Relaxed structures: AlBNSb

In AlBNSb, one Al atom in 7 was replaced by Si, Zn or Ge. All runs used one cell of 28 atoms, in which the atoms and the lattice relaxed.

AlBNSb (R3m), relaxed in PBEsol (VASP):
{"group": "R3m", "cell": {"a": 3.391, "c": 17.367}, "sites": [["Al", "3a", 0, 0, 0.5236], ["B", "3a", 0, 0, 0.9742], ["N", "3a", 0, 0, 0.8842], ["Sb", "3a", 0, 0, 0.368]]}

Si substituting for Al in AlBNSb (R3m), 1 in 7, relaxed in PBEsol (VASP):
{"group": "R3", "cell": {"a": 8.992, "c": 17.255}, "sites": [["Al", "9b", 0.05, 0.2388, 0.4755], ["Al", "9b", 0.1398, 0.7116, 0.8102], ["B", "3a", 0, 0, 0.2601], ["B", "9b", 0.046, 0.2331, 0.9266], ["B", "9b", 0.1417, 0.7142, 0.2613], ["N", "3a", 0, 0, 0.1698], ["N", "9b", 0.0441, 0.2202, 0.8353], ["N", "9b", 0.1453, 0.7151, 0.1707], ["Sb", "3a", 0, 0, 0.6542], ["Sb", "9b", 0.045, 0.2378, 0.3189], ["Sb", "9b", 0.1422, 0.7138, 0.6549], ["Si", "3a", 0, 0, 0.8059]]}

Zn substituting for Al in AlBNSb (R3m), 1 in 7, relaxed in PBEsol (VASP):
{"group": "R3", "cell": {"a": 8.996, "c": 17.373}, "sites": [["Al", "9b", 0.0448, 0.2372, 0.477], ["Al", "9b", 0.1451, 0.7153, 0.8092], ["B", "3a", 0, 0, 0.2605], ["B", "9b", 0.0492, 0.2426, 0.9261], ["B", "9b", 0.1426, 0.7135, 0.2596], ["N", "3a", 0, 0, 0.1708], ["N", "9b", 0.0514, 0.2558, 0.8381], ["N", "9b", 0.1402, 0.7117, 0.1699], ["Sb", "3a", 0, 0, 0.653], ["Sb", "9b", 0.0499, 0.2384, 0.3217], ["Sb", "9b", 0.1446, 0.7145, 0.6524], ["Zn", "3a", 0, 0, 0.8038]]}

Ge substituting for Al in AlBNSb (R3m), 1 in 7, relaxed in PBEsol (VASP):
{"group": "R3", "cell": {"a": 9.108, "c": 17.293}, "sites": [["Al", "9b", 0.0364, 0.23, 0.7628], ["Al", "9b", 0.1485, 0.7114, 0.0936], ["B", "3a", 0, 0, 0.546], ["B", "9b", 0.052, 0.2517, 0.2107], ["B", "9b", 0.1411, 0.7113, 0.5454], ["Ge", "3a", 0, 0, 0.1028], ["N", "3a", 0, 0, 0.4564], ["N", "9b", 0.0481, 0.4396, 0.7907], ["N", "9b", 0.1369, 0.7056, 0.4557], ["Sb", "3a", 0, 0, 0.9392], ["Sb", "9b", 0.0535, 0.2381, 0.6077], ["Sb", "9b", 0.1473, 0.7143, 0.9353]]}
